Relaxed structures: BaZnO2

One point defect at a time was put into BaZnO2: Zn vacancy; O interstitial; Li interstitial. The perfect cell has 32 atoms. Its lattice was held, and the atoms relaxed.

BaZnO2 (Cmcm), relaxed in r2SCAN+D3(BJ)-ATM:
{"group": "Cmcm", "cell": {"a": 3.468, "b": 11.956, "c": 5.923}, "sites": [["Ba", "4c", 0, 0.3728, 0.25], ["O", "4a", 0, 0, 0], ["O", "4c", 0, 0.3086, 0.75], ["Zn", "4c", 0, 0.1076, 0.25]]}

A neutral Zn vacancy in BaZnO2 (Cmcm), 32-atom cell, spin-polarized, relaxed in r2SCAN:
31
Lattice="5.2166 -5.993 0 1.7389 5.993 5.945 -1.7389 -5.993 5.945" pbc="T T T"
O 5.201 -5.958 0.015
Zn 0.009 -1.282 1.488
Ba 3.468 -4.481 1.649
O 1.731 -2.317 1.592
O 0.056 -0.021 2.978
O 3.469 -0.016 2.992
Ba 3.41 -7.339 4.459
Zn 5.399 -4.726 4.459
O 3.794 -3.638 4.459
O -0.349 -3.51 4.459
Ba 1.723 -1.866 4.459
Ba 5.256 -1.524 4.459
Zn 3.46 1.27 4.459
O 1.827 2.326 4.459
O 0.056 -0.021 5.94
O 3.469 -0.016 5.925
O 1.71 -6.08 6.048
Ba 0.009 -4.467 7.327
Ba 3.468 -4.481 7.268
O 1.731 -2.317 7.325
O 5.232 -2.281 7.356
Zn 0.009 -1.282 7.429
Zn 3.478 -1.325 7.369
O 3.493 -8.274 7.506
Zn 1.739 -7.318 7.493
Ba 1.748 1.526 7.536
O 3.448 -0.087 8.814
O 5.201 -5.958 8.903
Zn 5.068 -4.642 10.404
O 3.378 -3.68 10.404
Ba 1.775 -1.42 10.404

A neutral Zn vacancy in BaZnO2 (Cmcm), 32-atom cell, spin-polarized, relaxed in PBEsol (doubtful):
31
Lattice="5.1747 -5.9424 0 1.7249 5.9424 5.9066 -1.7249 -5.9424 5.9066" pbc="T T T"
O 5.159 -5.909 0.014
Zn 0.008 -1.289 1.479
Ba 3.439 -4.451 1.648
O 1.716 -2.327 1.598
O 0.056 -0.019 2.959
O 3.445 -0.005 2.969
Ba 3.382 -7.274 4.43
Zn 5.353 -4.668 4.43
O 3.748 -3.592 4.43
O -0.328 -3.459 4.43
Ba 1.707 -1.856 4.43
Ba 5.206 -1.499 4.43
Zn 3.432 1.276 4.43
O 1.81 2.342 4.43
O 0.056 -0.019 5.901
O 3.445 -0.005 5.891
O 1.696 -6.029 5.997
Ba 3.439 -4.451 7.212
Ba 0.012 -4.439 7.272
O 1.716 -2.327 7.262
O 5.189 -2.291 7.296
Zn 3.449 -1.322 7.325
Zn 1.724 -7.264 7.441
Zn 0.008 -1.289 7.381
O 3.465 -8.234 7.47
Ba 1.737 1.503 7.495
O 5.159 -5.909 8.846
O 3.421 -0.087 8.77
Zn 5.033 -4.583 10.337
O 3.352 -3.61 10.337
Ba 1.763 -1.397 10.337

A neutral Zn vacancy in BaZnO2 (Cmcm), 32-atom cell, spin-polarized, relaxed in r2SCAN+D3(BJ)-ATM:
31
Lattice="5.2023 -5.9782 0 1.7341 5.9782 5.9231 -1.7341 -5.9782 5.9231" pbc="T T T"
O 5.183 -5.942 0.016
Zn 0.009 -1.282 1.482
Ba 3.459 -4.469 1.648
O 1.727 -2.315 1.58
O 0.063 -0.024 2.968
O 3.459 -0.014 2.979
Ba 3.402 -7.325 4.442
Zn 5.383 -4.713 4.442
O 3.777 -3.633 4.442
O -0.34 -3.507 4.442
Ba 1.722 -1.866 4.442
Ba 5.239 -1.521 4.442
Zn 3.45 1.271 4.442
O 1.821 2.327 4.442
O 0.063 -0.024 5.916
O 3.459 -0.014 5.906
O 1.704 -6.06 6.02
Ba 3.459 -4.469 7.237
Ba 0.009 -4.454 7.298
O 1.727 -2.315 7.305
O 5.216 -2.277 7.334
Zn 3.467 -1.322 7.346
Zn 0.009 -1.282 7.403
O 3.482 -8.255 7.473
Zn 1.733 -7.301 7.461
Ba 1.743 1.525 7.51
O 3.438 -0.082 8.788
O 5.183 -5.942 8.868
Zn 5.054 -4.629 10.365
O 3.369 -3.664 10.365
Ba 1.768 -1.418 10.365

A neutral O interstitial in BaZnO2 (Cmcm), 32-atom cell, relaxed in r2SCAN:
33
Lattice="5.2166 -5.993 0 1.7389 5.993 5.945 -1.7389 -5.993 5.945" pbc="T T T"
O 0.023 -0.037 0.029
Ba 3.445 -4.588 1.478
O 1.643 -2.367 1.51
Zn -0.026 -1.312 1.514
O 0.001 -0.031 2.997
O 3.426 -0.016 3.027
Ba 3.486 -7.548 4.402
O 0.013 -3.777 4.419
Zn 1.733 -4.778 4.507
Zn 5.226 -4.714 4.474
Ba 1.737 -1.594 4.497
Zn 3.451 1.252 4.503
O 1.743 2.29 4.48
O 3.455 -3.781 4.571
Ba 5.207 -1.546 4.571
O 1.745 -6.103 5.991
O 3.434 -0.052 5.981
O 0.095 0.01 5.956
O 3.917 -8.359 6.877
Ba 3.484 -4.577 7.447
Zn 0.269 -1.246 7.421
Zn 1.509 -7.276 7.516
Ba -0.006 -4.509 7.501
O 1.834 -2.397 7.471
O 5.218 -2.324 7.465
Zn 3.492 -1.344 7.464
Ba 1.745 1.538 7.481
O 3.041 -8.461 8.057
O 3.467 -0.052 8.946
O -0.011 -0.101 8.951
Zn 5.232 -4.753 10.426
O 3.479 -3.781 10.438
Ba 1.743 -1.593 10.435

A neutral O interstitial in BaZnO2 (Cmcm), 32-atom cell, relaxed in PBEsol:
33
Lattice="5.1747 -5.9424 0 1.7249 5.9424 5.9066 -1.7249 -5.9424 5.9066" pbc="T T T"
O 0.025 -0.037 0.029
Ba 3.417 -4.559 1.466
O 1.627 -2.38 1.494
Zn -0.03 -1.32 1.503
O 0.001 -0.032 2.977
O 3.403 -0.015 3.011
Ba 3.458 -7.477 4.379
Zn 5.183 -4.656 4.442
O 0.013 -3.713 4.385
O 1.729 2.302 4.445
Zn 1.72 -4.718 4.478
O 3.428 -3.715 4.544
Ba 1.722 -1.568 4.468
Ba 5.164 -1.526 4.536
Zn 3.423 1.261 4.476
O 3.401 -0.052 5.943
O 0.092 0.011 5.915
O 1.735 -6.05 5.953
O 3.886 -8.306 6.827
Ba 3.458 -4.547 7.398
O 1.822 -2.411 7.426
O 5.176 -2.34 7.418
Zn 3.467 -1.35 7.417
Zn 0.277 -1.25 7.372
Ba 1.73 1.515 7.436
Zn 1.487 -7.227 7.469
Ba -0.007 -4.482 7.456
O 3.018 -8.403 8.006
O -0.015 -0.104 8.895
O 3.441 -0.049 8.888
Zn 5.189 -4.696 10.359
O 3.451 -3.717 10.376
Ba 1.73 -1.569 10.369

A neutral O interstitial in BaZnO2 (Cmcm), 32-atom cell, relaxed in r2SCAN+D3(BJ)-ATM:
33
Lattice="5.2023 -5.9782 0 1.7341 5.9782 5.9231 -1.7341 -5.9782 5.9231" pbc="T T T"
O 0.026 -0.036 0.029
Ba 3.436 -4.574 1.471
O 1.642 -2.366 1.504
Zn -0.024 -1.312 1.508
O 0.003 -0.029 2.984
O 3.419 -0.016 3.017
Ba 3.477 -7.528 4.382
O 0.013 -3.763 4.403
Zn 1.728 -4.762 4.491
Zn 5.211 -4.698 4.456
Ba 1.731 -1.591 4.479
Zn 3.441 1.253 4.487
O 1.738 2.289 4.467
O 3.445 -3.767 4.554
Ba 5.193 -1.541 4.56
O 0.091 0.009 5.932
O 1.742 -6.088 5.969
O 3.421 -0.051 5.96
O 3.898 -8.345 6.846
Ba 3.475 -4.565 7.421
O 1.826 -2.396 7.445
O 5.204 -2.322 7.437
Zn 3.48 -1.343 7.437
Zn 0.263 -1.247 7.392
Zn 1.51 -7.261 7.489
Ba -0.004 -4.499 7.473
Ba 1.739 1.532 7.452
O 3.039 -8.444 8.037
O -0.013 -0.102 8.918
O 3.456 -0.05 8.912
Zn 5.218 -4.738 10.387
O 3.47 -3.768 10.399
Ba 1.738 -1.589 10.397

A neutral Li interstitial in BaZnO2 (Cmcm), 32-atom cell, relaxed in r2SCAN:
33
Lattice="5.2166 -5.993 0 1.7389 5.993 5.945 -1.7389 -5.993 5.945" pbc="T T T"
Ba 3.524 -4.307 1.347
Zn 0.205 -1.296 1.39
O 1.86 -2.282 1.485
Li 3.519 -6.708 2.531
O 5.15 -6.055 2.972
O 1.894 -6.045 2.967
Zn 5.227 -4.704 4.448
Ba 1.768 -1.516 4.42
O 1.749 2.311 4.427
Zn 1.841 -4.705 4.453
O 0.088 -3.707 4.45
O 3.531 -3.66 4.463
Ba 5.265 -1.502 4.507
Zn 3.487 1.335 4.474
Ba 3.549 -7.641 4.89
O -1.653 -5.955 5.947
O 1.797 -5.954 5.979
O 0.071 0.034 5.979
O 3.485 0.054 5.957
Zn 3.353 -1.294 7.334
O 3.532 -8.228 7.442
O 5.263 -2.174 7.391
Ba 1.781 1.569 7.449
Zn 1.791 -7.202 7.494
Ba 0.052 -4.445 7.473
Ba 3.544 -4.428 7.461
O 1.727 -2.326 7.462
Zn 0.074 -1.247 7.487
O 1.78 -5.944 8.949
O 0.074 0.035 8.931
Zn 5.303 -4.695 10.4
Ba 1.822 -1.494 10.368
O 3.535 -3.699 10.486

A neutral Li interstitial in BaZnO2 (Cmcm), 32-atom cell, relaxed in PBEsol:
33
Lattice="5.1747 -5.9424 0 1.7249 5.9424 5.9066 -1.7249 -5.9424 5.9066" pbc="T T T"
Ba 3.499 -4.29 1.336
Zn 0.213 -1.309 1.373
O 1.852 -2.313 1.482
Li 3.489 -6.683 2.507
O 1.872 -5.994 2.946
O 5.114 -6.008 2.954
Zn 1.826 -4.641 4.422
Zn 5.185 -4.64 4.416
O 0.085 -3.628 4.427
O 3.501 -3.582 4.44
Ba 1.752 -1.483 4.384
Zn 3.458 1.352 4.445
O 1.736 2.341 4.395
Ba 5.222 -1.474 4.482
Ba 3.522 -7.556 4.872
O -1.641 -5.904 5.906
O 1.779 -5.9 5.943
O 0.078 0.037 5.944
O 3.46 0.058 5.919
O 5.222 -2.201 7.324
Zn 3.314 -1.306 7.276
O 3.502 -8.201 7.385
Ba 0.05 -4.426 7.426
Ba 3.517 -4.407 7.411
O 1.707 -2.357 7.428
Zn 0.074 -1.259 7.443
Ba 1.766 1.536 7.402
Zn 1.776 -7.162 7.451
O 1.769 -5.889 8.892
O 0.071 0.039 8.873
Zn 5.26 -4.629 10.332
Ba 1.809 -1.462 10.295
O 3.508 -3.62 10.434

A neutral Li interstitial in BaZnO2 (Cmcm), 32-atom cell, relaxed in r2SCAN+D3(BJ)-ATM:
33
Lattice="5.2023 -5.9782 0 1.7341 5.9782 5.9231 -1.7341 -5.9782 5.9231" pbc="T T T"
Ba 3.515 -4.295 1.345
Zn 0.203 -1.296 1.386
O 1.854 -2.28 1.479
Li 3.509 -6.686 2.519
O 1.887 -6.03 2.957
O 5.137 -6.039 2.962
Zn 1.835 -4.691 4.436
Zn 5.215 -4.689 4.432
O 0.088 -3.695 4.432
O 3.521 -3.648 4.443
Ba 1.764 -1.513 4.406
O 1.745 2.31 4.413
Ba 5.251 -1.499 4.488
Zn 3.478 1.334 4.458
Ba 3.539 -7.623 4.866
O -1.651 -5.941 5.926
O 3.478 0.053 5.936
O 1.791 -5.939 5.956
O 0.073 0.034 5.957
Zn 3.344 -1.294 7.307
O 3.523 -8.21 7.419
Ba 0.051 -4.434 7.445
Ba 3.534 -4.417 7.435
O 1.723 -2.325 7.432
O 5.247 -2.172 7.368
Ba 1.777 1.566 7.423
Zn 1.786 -7.187 7.466
Zn 0.074 -1.247 7.458
O 1.774 -5.929 8.916
O 0.074 0.033 8.899
Ba 1.816 -1.493 10.333
Zn 5.288 -4.681 10.362
O 3.525 -3.687 10.442
